Relaxed structures: Cs2AgBiBr6

A uniaxial stress strained Cs2AgBiBr6 along [100]. Positive strain is tensile. The atoms and the rest of the lattice relaxed, so that the only stress is the imposed one.

Cs2AgBiBr6 (P4/mmm), relaxed in PBEsol (VASP):
{"group": "P4/mmm", "cell": {"a": 5.621, "c": 11.401}, "sites": [["Ag", "1d", 0.5, 0.5, 0.5], ["Bi", "1c", 0.5, 0.5, 0], ["Br", "2e", 0, 0.5, 0.5], ["Br", "2f", 0, 0.5, 0], ["Br", "2h", 0.5, 0.5, 0.2473], ["Cs", "2g", 0, 0, 0.2959]]}

Cs2AgBiBr6 (P4/mmm), +1.5% uniaxial strain along [100], relaxed in PBEsol (VASP):
{"group": "Pmmm", "cell": {"a": 5.591, "b": 5.705, "c": 11.371}, "sites": [["Ag", "1g", 0, 0.5, 0.5], ["Bi", "1e", 0, 0.5, 0], ["Br", "1a", 0, 0, 0], ["Br", "1c", 0, 0, 0.5], ["Br", "1f", 0.5, 0.5, 0], ["Br", "1h", 0.5, 0.5, 0.5], ["Br", "2r", 0, 0.5, 0.2477], ["Cs", "2s", 0.5, 0, 0.2962]]}

Cs2AgBiBr6 (P4/mmm), +3% uniaxial strain along [100], relaxed in PBEsol (VASP):
{"group": "Pmmm", "cell": {"a": 5.58, "b": 5.79, "c": 11.326}, "sites": [["Ag", "1g", 0, 0.5, 0.5], ["Bi", "1e", 0, 0.5, 0], ["Br", "1a", 0, 0, 0], ["Br", "1c", 0, 0, 0.5], ["Br", "1f", 0.5, 0.5, 0], ["Br", "1h", 0.5, 0.5, 0.5], ["Br", "2r", 0, 0.5, 0.2483], ["Cs", "2s", 0.5, 0, 0.2964]]}

Cs2AgBiBr6 (P4/mmm), +4.5% uniaxial strain along [100], relaxed in PBEsol (VASP):
{"group": "Pmmm", "cell": {"a": 5.572, "b": 5.874, "c": 11.283}, "sites": [["Ag", "1g", 0, 0.5, 0.5], ["Bi", "1e", 0, 0.5, 0], ["Br", "1a", 0, 0, 0], ["Br", "1c", 0, 0, 0.5], ["Br", "1f", 0.5, 0.5, 0], ["Br", "1h", 0.5, 0.5, 0.5], ["Br", "2r", 0, 0.5, 0.2489], ["Cs", "2s", 0.5, 0, 0.2965]]}

Cs2AgBiBr6 (P4/mmm), +4.5% uniaxial strain along [100], other dimensions held, relaxed in PBEsol (VASP):
{"group": "Pmmm", "cell": {"a": 5.621, "b": 5.874, "c": 11.399}, "sites": [["Ag", "1g", 0, 0.5, 0.5], ["Bi", "1e", 0, 0.5, 0], ["Br", "1a", 0, 0, 0], ["Br", "1c", 0, 0, 0.5], ["Br", "1f", 0.5, 0.5, 0], ["Br", "1h", 0.5, 0.5, 0.5], ["Br", "2r", 0, 0.5, 0.2474], ["Cs", "2s", 0.5, 0, 0.2984]]}
